Relaxed structures: TaCrN

Films of TaCrN with (10-10) faces were cut to different thicknesses. Each has the bulk's composition, and bare surfaces. Indices refer to the conventional cell of the ordered crystal (P31m). The in-plane lattice was held at the bulk's, and all atoms relaxed.

The (10-10) surface of TaCrN (P31m), 4.4 Å film, spin-polarized, relaxed in r2SCAN:
9
Lattice="5.0659 0 0 0 4.6364 0 0 0 15.9108" pbc="T T F"
N 0.014 2.337 6.462
Ta 3.422 1.313 6.596
Cr 1.645 3.369 6.587
Ta 0.785 1.099 7.955
Cr 4.231 3.539 7.955
N 2.554 4.505 7.955
Ta 3.422 1.313 9.314
Cr 1.645 3.369 9.324
N 0.014 2.337 9.449

The (10-10) surface of TaCrN (P31m), 4.4 Å film, spin-polarized, relaxed in PBEsol:
9
Lattice="5.0428 0 0 0 4.6091 0 0 0 15.9108" pbc="T T F"
N 0.002 2.412 6.463
Ta 3.41 1.296 6.605
Cr 1.62 3.281 6.754
Ta 0.817 1.095 7.955
Cr 4.21 3.491 7.955
N 2.56 4.481 7.955
Cr 1.62 3.281 9.157
Ta 3.41 1.296 9.305
N 0.002 2.412 9.448

The (10-10) surface of TaCrN (P31m), 8.7 Å film, spin-polarized, relaxed in r2SCAN (doubtful):
18
Lattice="5.0659 0 0 0 4.6364 0 0 0 20.277" pbc="T T F"
N 5.047 2.381 6.409
Ta 3.464 1.261 6.501
Cr 1.633 3.301 6.591
N 2.531 4.537 7.813
Ta 0.798 1.125 7.918
Cr 4.22 3.489 7.963
Ta 3.359 1.161 9.363
N 0.016 2.442 9.419
Cr 1.73 3.485 9.353
Ta 0.826 1.161 10.914
N 2.549 2.442 10.858
Cr 4.263 3.485 10.924
Cr 1.687 3.489 12.314
Ta 3.331 1.125 12.359
N 5.064 4.537 12.464
Cr 4.166 3.301 13.686
Ta 0.931 1.261 13.776
N 2.514 2.381 13.868

The (10-10) surface of TaCrN (P31m), 8.7 Å film, spin-polarized, relaxed in PBEsol:
18
Lattice="5.0428 0 0 0 4.6091 0 0 0 20.277" pbc="T T F"
N 5.041 2.424 6.418
Ta 3.447 1.276 6.548
Cr 1.639 3.212 6.81
Ta 0.822 1.14 7.931
N 2.537 4.462 7.897
Cr 4.186 3.447 7.985
Ta 3.33 1.154 9.383
N 5.035 2.468 9.42
Cr 1.698 3.462 9.382
Ta 0.809 1.154 10.894
N 2.514 2.468 10.857
Cr 4.22 3.462 10.895
Ta 3.343 1.14 12.346
Cr 1.664 3.447 12.292
N 0.015 4.462 12.38
Cr 4.16 3.212 13.467
Ta 0.926 1.276 13.729
N 2.52 2.424 13.859

The (10-10) surface of TaCrN (P31m), 13.1 Å film, spin-polarized, relaxed in r2SCAN (doubtful):
27
Lattice="5.0659 0 0 0 4.6364 0 0 0 24.6432" pbc="T T F"
Ta 3.451 1.263 6.447
N 5.032 2.399 6.375
Cr 1.629 3.296 6.555
N 2.545 4.544 7.761
Ta 0.792 1.116 7.87
Cr 4.245 3.481 7.913
Ta 3.359 1.149 9.33
Cr 1.727 3.472 9.274
N 0.001 2.442 9.386
Ta 0.85 1.133 10.847
N 2.522 2.434 10.827
Cr 4.158 3.496 10.814
Ta 3.412 1.147 12.322
Cr 1.789 3.512 12.322
N 0.037 4.437 12.322
Ta 0.85 1.133 13.796
N 2.522 2.434 13.816
Cr 4.158 3.496 13.83
Ta 3.359 1.149 15.314
N 0.001 2.442 15.257
Cr 1.727 3.472 15.369
Cr 4.245 3.481 16.731
Ta 0.792 1.116 16.773
N 2.545 4.544 16.882
Cr 1.629 3.296 18.088
Ta 3.451 1.263 18.196
N 5.032 2.399 18.268

The (10-10) surface of TaCrN (P31m), 13.1 Å film, spin-polarized, relaxed in PBEsol:
27
Lattice="5.0428 0 0 0 4.6091 0 0 0 24.6432" pbc="T T F"
N 5.038 2.424 6.433
Ta 3.441 1.278 6.551
Cr 1.637 3.219 6.808
Ta 0.82 1.127 7.927
N 2.544 4.463 7.894
Cr 4.183 3.442 7.995
Ta 3.342 1.152 9.382
N 0.004 2.471 9.42
Cr 1.724 3.444 9.376
Ta 0.827 1.144 10.863
N 2.513 2.473 10.867
Cr 4.212 3.433 10.923
Ta 3.362 1.145 12.322
Cr 1.631 3.431 12.322
N 5.039 4.423 12.322
Cr 4.212 3.433 13.72
Ta 0.827 1.144 13.78
N 2.513 2.473 13.777
N 0.004 2.471 15.224
Ta 3.342 1.152 15.262
Cr 1.724 3.444 15.267
Cr 4.183 3.442 16.648
Ta 0.82 1.127 16.717
N 2.544 4.463 16.749
Cr 1.637 3.219 17.835
Ta 3.441 1.278 18.092
N 5.038 2.424 18.21

The (10-10) surface of TaCrN (P31m), 17.5 Å film, relaxed in r2SCAN:
36
Lattice="5.0659 0 0 0 4.6364 0 0 0 29.0094" pbc="T T F"
N 0.031 2.435 6.401
Ta 3.461 1.343 6.503
Cr 1.687 3.166 6.791
N 2.55 4.493 7.829
Ta 0.84 1.146 7.911
Cr 4.193 3.46 7.978
Ta 3.35 1.151 9.354
N 0 2.479 9.398
Cr 1.733 3.477 9.369
N 2.52 2.479 10.848
Ta 0.823 1.148 10.854
Cr 4.224 3.453 10.916
Ta 3.372 1.152 12.31
Cr 1.611 3.445 12.307
N 5.054 4.452 12.312
Cr 4.251 3.436 13.707
Ta 0.835 1.152 13.771
N 2.525 2.496 13.774
Ta 3.367 1.152 15.238
N 5.058 2.496 15.236
Cr 1.718 3.436 15.303
Ta 0.839 1.152 16.7
Cr 4.144 3.445 16.702
N 2.521 4.452 16.697
Cr 1.691 3.453 18.093
Ta 3.356 1.148 18.156
N 5.053 2.479 18.161
N 2.533 2.479 19.611
Cr 4.266 3.477 19.641
Ta 0.817 1.151 19.656
Cr 1.66 3.46 21.031
Ta 3.373 1.146 21.098
N 0.017 4.493 21.18
Cr 4.22 3.166 22.218
Ta 0.929 1.343 22.506
N 2.563 2.435 22.608

The (10-10) surface of TaCrN (P31m), 17.5 Å film, relaxed in PBEsol:
36
Lattice="5.0428 0 0 0 4.6091 0 0 0 29.0094" pbc="T T F"
N 0.012 2.434 6.427
Ta 3.44 1.308 6.544
Cr 1.658 3.18 6.828
Ta 0.829 1.134 7.93
N 2.544 4.465 7.884
Cr 4.174 3.43 7.997
Ta 3.341 1.147 9.384
N 0.003 2.469 9.421
Cr 1.725 3.446 9.383
Ta 0.824 1.14 10.866
N 2.511 2.47 10.867
Cr 4.209 3.431 10.927
Ta 3.359 1.145 12.319
Cr 1.612 3.421 12.32
N 5.036 4.427 12.322
Cr 4.233 3.417 13.716
Ta 0.836 1.144 13.777
N 2.518 2.483 13.777
Ta 3.357 1.144 15.232
N 5.039 2.483 15.232
Cr 1.712 3.417 15.293
Ta 0.838 1.145 16.69
Cr 4.134 3.421 16.689
N 2.515 4.427 16.688
Ta 3.346 1.14 18.144
N 5.032 2.47 18.142
Cr 1.688 3.431 18.083
Ta 0.819 1.147 19.626
N 2.524 2.469 19.589
Cr 4.246 3.446 19.626
Cr 1.653 3.43 21.012
Ta 3.35 1.134 21.079
N 0.022 4.465 21.125
Cr 4.179 3.18 22.181
Ta 0.918 1.308 22.465
N 2.534 2.434 22.582
